Relaxed structures: TaInS2

In TaInS2, every S atom was replaced by O or Se. Each began in the structure of TaInS2, and the atoms and the lattice relaxed within its symmetry.

TaInS2 (P-6m2), relaxed in r2SCAN+rVV10 (VASP):
{"group": "P-6m2", "cell": {"a": 3.3, "c": 8.744}, "sites": [["In", "1e", "2/3", "1/3", 0], ["S", "2i", "2/3", "1/3", 0.3217], ["Ta", "1b", 0, 0, 0.5]]}

TaInS2 (P-6m2), relaxed in PW91 (SIESTA):
{"group": "P-6m2", "cell": {"a": 3.339, "c": 8.97}, "sites": [["In", "1e", "2/3", "1/3", 0], ["S", "2i", "2/3", "1/3", 0.3259], ["Ta", "1b", 0, 0, 0.5]]}

TaInO2 (P-6m2), relaxed in PBEsol (GPAW):
{"group": "P-6m2", "cell": {"a": 2.958, "c": 7.208}, "sites": [["In", "1e", "2/3", "1/3", 0], ["O", "2i", "2/3", "1/3", 0.3269], ["Ta", "1b", 0, 0, 0.5]]}

TaInO2 (P-6m2), relaxed in r2SCAN+rVV10 (VASP):
{"group": "P-6m2", "cell": {"a": 2.954, "c": 7.164}, "sites": [["In", "1e", "2/3", "1/3", 0], ["O", "2i", "2/3", "1/3", 0.3233], ["Ta", "1b", 0, 0, 0.5]]}

TaInO2 (P-6m2), relaxed in PW91 (SIESTA):
{"group": "P-6m2", "cell": {"a": 3.001, "c": 7.382}, "sites": [["In", "1e", "2/3", "1/3", 0], ["O", "2i", "2/3", "1/3", 0.3319], ["Ta", "1b", 0, 0, 0.5]]}

TaInSe2 (P-6m2), relaxed in PBE (VASP):
{"group": "P-6m2", "cell": {"a": 3.456, "c": 9.493}, "sites": [["In", "1e", "2/3", "1/3", 0], ["Se", "2i", "2/3", "1/3", 0.3239], ["Ta", "1b", 0, 0, 0.5]]}

TaInSe2 (P-6m2), relaxed in r2SCAN+rVV10 (VASP):
{"group": "P-6m2", "cell": {"a": 3.42, "c": 9.264}, "sites": [["In", "1e", "2/3", "1/3", 0], ["Se", "2i", "2/3", "1/3", 0.3204], ["Ta", "1b", 0, 0, 0.5]]}

TaInSe2 (P-6m2), relaxed in PW91 (SIESTA):
{"group": "P-6m2", "cell": {"a": 3.472, "c": 9.563}, "sites": [["In", "1e", "2/3", "1/3", 0], ["Se", "2i", "2/3", "1/3", 0.3237], ["Ta", "1b", 0, 0, 0.5]]}

TaInSe2 (P-6m2), held on the lattice of TaInS2, relaxed in PBE (VASP):
{"group": "P-6m2", "cell": {"a": 3.333, "c": 8.936}, "sites": [["In", "1e", "2/3", "1/3", 0], ["Se", "2i", "2/3", "1/3", 0.3117], ["Ta", "1b", 0, 0, 0.5]]}

TaInSe2 (P-6m2), held on the lattice of TaInS2, relaxed in PBEsol (GPAW):
{"group": "P-6m2", "cell": {"a": 3.276, "c": 8.709}, "sites": [["In", "1e", "2/3", "1/3", 0], ["Se", "2i", "2/3", "1/3", 0.3077], ["Ta", "1b", 0, 0, 0.5]]}

TaInSe2 (P-6m2), held on the lattice of TaInS2, relaxed in r2SCAN+rVV10 (VASP):
{"group": "P-6m2", "cell": {"a": 3.3, "c": 8.745}, "sites": [["In", "1e", "2/3", "1/3", 0], ["Se", "2i", "2/3", "1/3", 0.3087], ["Ta", "1b", 0, 0, 0.5]]}

TaInSe2 (P-6m2), held on the lattice of TaInS2, relaxed in PW91 (SIESTA):
{"group": "P-6m2", "cell": {"a": 3.339, "c": 8.969}, "sites": [["In", "1e", "2/3", "1/3", 0], ["Se", "2i", "2/3", "1/3", 0.3109], ["Ta", "1b", 0, 0, 0.5]]}
